Crystal record: MoPt2Se5Te (P3m1)

MoPt2Se5Te was built from VPt2Se5Te (P3m1; itself made from PtSe2 by substitution) by replacing V by Mo.

How was it computed?
Our DFT code relaxed the cell in rVV10, with our DFT code's soft PAW datasets, plane waves to 420 eV, Gaussian smearing of 0.1 eV. A copy was also relaxed with r2SCAN+rVV10 (our DFT code).

Computing times, on virtual CPUs of a shared AMD EPYC server
Method | k-points | One run
rVV10 (our DFT code) | 10×10×2 | 82 s on 1 CPU
r2SCAN+SOC (VASP) | 10×10×2 | not given
r2SCAN-L (VASP) | 10×10×2 | not given
r2SCAN+rVV10 (our DFT code) | 10×10×2 | 68 s on 1 CPU
HISS (our DFT code) | 6×6×1 | 2.6 min on 2 CPUs
HSE06 (our DFT code) | 10×10×2 | 2.3 min on 8 CPUs
One run is the wall time to compute the 9-atom cell from scratch, at fixed geometry with those k-points, plus any analysis of its bands, orbitals and charges, which differs between methods.

A machine-learned potential finds that this structure, once disturbed, distorts and gains at least 54 meV per atom. The geometry comes from the rVV10 functional, which tends to make lattice constants too large, by up to about 3%.

Where are the atoms?
{"space_group": "P3m1 (No. 156)", "abc_angstrom": [3.733, 3.733, 17.157], "angles": [90, 90, 120], "sites": [["Mo", "1a", 0, 0, 0.9859], ["Se", "1c", 0.6667, 0.3333, 0.2664], ["Se", "1c", 0.6667, 0.3333, 0.5819], ["Se", "1b", 0.3333, 0.6667, 0.4259], ["Se", "1c", 0.6667, 0.3333, 0.8995], ["Se", "1b", 0.3333, 0.6667, 0.7411], ["Te", "1b", 0.3333, 0.6667, 0.0917], ["Pt", "1a", 0, 0, 0.3463], ["Pt", "1a", 0, 0, 0.6613]]}

What does the calculation predict?
Property | rVV10 | r2SCAN+rVV10
Formation energy (eV/atom) | −0.266 | −0.367
Volume per atom (Å³) | 23.01 | 22.37
Bulk modulus (GPa) | n/a | 41
Shear modulus (GPa) | n/a | 25

It has no band gap in rVV10. It has none in HSE06 either.

What is known of its stability?
At 0 K, r2SCAN+rVV10 finds no imaginary vibration at the zone centre.